Relaxed structures: PbHg2SnO5

In PbHg2SnO5, every Pb atom was replaced by Ge, Sr or Ba. Each began in the structure of PbHg2SnO5, and the atoms and the lattice relaxed within its symmetry.

PbHg2SnO5 (P3m1), unstable to distortion according to a learned potential, relaxed in PBE+D3(BJ) (VASP):
{"group": "P3m1", "cell": {"a": 3.366, "c": 14.721}, "sites": [["Hg", "1b", "1/3", "2/3", 0.9021], ["Hg", "1c", "2/3", "1/3", 0.1171], ["O", "1a", 0, 0, 0.0419], ["O", "1b", "1/3", "2/3", 0.2561], ["O", "1b", "1/3", "2/3", 0.5789], ["O", "1c", "2/3", "1/3", 0.412], ["O", "1c", "2/3", "1/3", 0.7085], ["Pb", "1a", 0, 0, 0.3408], ["Sn", "1a", 0, 0, 0.6426]]}

PbHg2SnO5 (P3m1), unstable to distortion according to a learned potential, relaxed in revPBE+D3(BJ) (CP2K):
{"group": "P3m1", "cell": {"a": 3.401, "c": 14.262}, "sites": [["Hg", "1b", "1/3", "2/3", 0.895], ["Hg", "1c", "2/3", "1/3", 0.1168], ["O", "1a", 0, 0, 0.0421], ["O", "1b", "1/3", "2/3", 0.2606], ["O", "1b", "1/3", "2/3", 0.5719], ["O", "1c", "2/3", "1/3", 0.4211], ["O", "1c", "2/3", "1/3", 0.7072], ["Pb", "1a", 0, 0, 0.3475], ["Sn", "1a", 0, 0, 0.6379]]}

GeHg2SnO5 (P3m1), unstable to distortion according to a learned potential, relaxed in PBE+D3(BJ) (VASP):
{"group": "P3m1", "cell": {"a": 3.091, "c": 16.129}, "sites": [["Ge", "1a", 0, 0, 0.3549], ["Hg", "1b", "1/3", "2/3", 0.8999], ["Hg", "1c", "2/3", "1/3", 0.1071], ["O", "1a", 0, 0, 0.0142], ["O", "1b", "1/3", "2/3", 0.297], ["O", "1b", "1/3", "2/3", 0.5721], ["O", "1c", "2/3", "1/3", 0.4108], ["O", "1c", "2/3", "1/3", 0.7056], ["Sn", "1a", 0, 0, 0.6383]]}

GeHg2SnO5 (P3m1), unstable to distortion according to a learned potential, relaxed in revPBE+D3(BJ) (CP2K):
{"group": "P3m1", "cell": {"a": 3.125, "c": 15.339}, "sites": [["Ge", "1a", 0, 0, 0.3572], ["Hg", "1b", "1/3", "2/3", 0.8938], ["Hg", "1c", "2/3", "1/3", 0.1137], ["O", "1a", 0, 0, 0.0203], ["O", "1b", "1/3", "2/3", 0.2952], ["O", "1b", "1/3", "2/3", 0.5649], ["O", "1c", "2/3", "1/3", 0.4156], ["O", "1c", "2/3", "1/3", 0.7052], ["Sn", "1a", 0, 0, 0.6341]]}

SrHg2SnO5 (P3m1), unstable to distortion according to a learned potential, relaxed in PBE+D3(BJ) (VASP):
{"group": "P3m1", "cell": {"a": 3.52, "c": 11.866}, "sites": [["Hg", "1b", "1/3", "2/3", 0.8665], ["Hg", "1c", "2/3", "1/3", 0.0992], ["O", "1a", 0, 0, 0.9913], ["O", "1b", "1/3", "2/3", 0.2273], ["O", "1b", "1/3", "2/3", 0.6267], ["O", "1c", "2/3", "1/3", 0.4796], ["O", "1c", "2/3", "1/3", 0.7603], ["Sn", "1a", 0, 0, 0.6111], ["Sr", "1a", 0, 0, 0.3379]]}

SrHg2SnO5 (P3m1), unstable to distortion according to a learned potential, relaxed in revPBE+D3(BJ) (CP2K):
{"group": "P3m1", "cell": {"a": 3.546, "c": 12.053}, "sites": [["Hg", "1b", "1/3", "2/3", 0.8647], ["Hg", "1c", "2/3", "1/3", 0.0927], ["O", "1a", 0, 0, 0.9955], ["O", "1b", "1/3", "2/3", 0.2284], ["O", "1b", "1/3", "2/3", 0.6347], ["O", "1c", "2/3", "1/3", 0.4816], ["O", "1c", "2/3", "1/3", 0.7726], ["Sn", "1a", 0, 0, 0.6006], ["Sr", "1a", 0, 0, 0.3291]]}

BaHg2SnO5 (P3m1), unstable to distortion according to a learned potential, relaxed in PBE+D3(BJ) (VASP):
{"group": "P3m1", "cell": {"a": 3.562, "c": 12.248}, "sites": [["Ba", "1a", 0, 0, 0.3545], ["Hg", "1b", "1/3", "2/3", 0.8841], ["Hg", "1c", "2/3", "1/3", 0.1058], ["O", "1a", 0, 0, 0.9765], ["O", "1b", "1/3", "2/3", 0.2], ["O", "1b", "1/3", "2/3", 0.613], ["O", "1c", "2/3", "1/3", 0.4707], ["O", "1c", "2/3", "1/3", 0.7491], ["Sn", "1a", 0, 0, 0.6463]]}

BaHg2SnO5 (P3m1), unstable to distortion according to a learned potential, relaxed in revPBE+D3(BJ) (CP2K):
{"group": "P3m1", "cell": {"a": 3.616, "c": 12.59}, "sites": [["Ba", "1a", 0, 0, 0.3191], ["Hg", "1b", "1/3", "2/3", 0.8615], ["Hg", "1c", "2/3", "1/3", 0.0755], ["O", "1a", 0, 0, 0.9984], ["O", "1b", "1/3", "2/3", 0.2156], ["O", "1b", "1/3", "2/3", 0.6424], ["O", "1c", "2/3", "1/3", 0.498], ["O", "1c", "2/3", "1/3", 0.7921], ["Sn", "1a", 0, 0, 0.5975]]}

BaHg2SnO5 (P3m1), held on the lattice of PbHg2SnO5, relaxed in r2SCAN+D3(BJ) (VASP):
{"group": "P3m1", "cell": {"a": 3.336, "c": 14.618}, "sites": [["Ba", "1a", 0, 0, 0.3455], ["Hg", "1b", "1/3", "2/3", 0.9095], ["Hg", "1c", "2/3", "1/3", 0.1144], ["O", "1a", 0, 0, 0.9991], ["O", "1b", "1/3", "2/3", 0.1997], ["O", "1b", "1/3", "2/3", 0.6032], ["O", "1c", "2/3", "1/3", 0.4387], ["O", "1c", "2/3", "1/3", 0.7306], ["Sn", "1a", 0, 0, 0.6593]]}

BaHg2SnO5 (P3m1), held on the lattice of PbHg2SnO5, relaxed in PBE+D3(BJ) (VASP):
{"group": "P3m1", "cell": {"a": 3.365, "c": 14.724}, "sites": [["Ba", "1a", 0, 0, 0.3435], ["Hg", "1b", "1/3", "2/3", 0.9104], ["Hg", "1c", "2/3", "1/3", 0.1147], ["O", "1a", 0, 0, 0.0003], ["O", "1b", "1/3", "2/3", 0.2], ["O", "1b", "1/3", "2/3", 0.603], ["O", "1c", "2/3", "1/3", 0.4343], ["O", "1c", "2/3", "1/3", 0.7326], ["Sn", "1a", 0, 0, 0.6612]]}

BaHg2SnO5 (P3m1), held on the lattice of PbHg2SnO5, relaxed in revPBE+D3(BJ) (CP2K):
{"group": "P3m1", "cell": {"a": 3.401, "c": 14.257}, "sites": [["Ba", "1a", 0, 0, 0.3521], ["Hg", "1b", "1/3", "2/3", 0.9009], ["Hg", "1c", "2/3", "1/3", 0.113], ["O", "1a", 0, 0, 0.989], ["O", "1b", "1/3", "2/3", 0.1999], ["O", "1b", "1/3", "2/3", 0.6005], ["O", "1c", "2/3", "1/3", 0.4499], ["O", "1c", "2/3", "1/3", 0.7366], ["Sn", "1a", 0, 0, 0.6581]]}
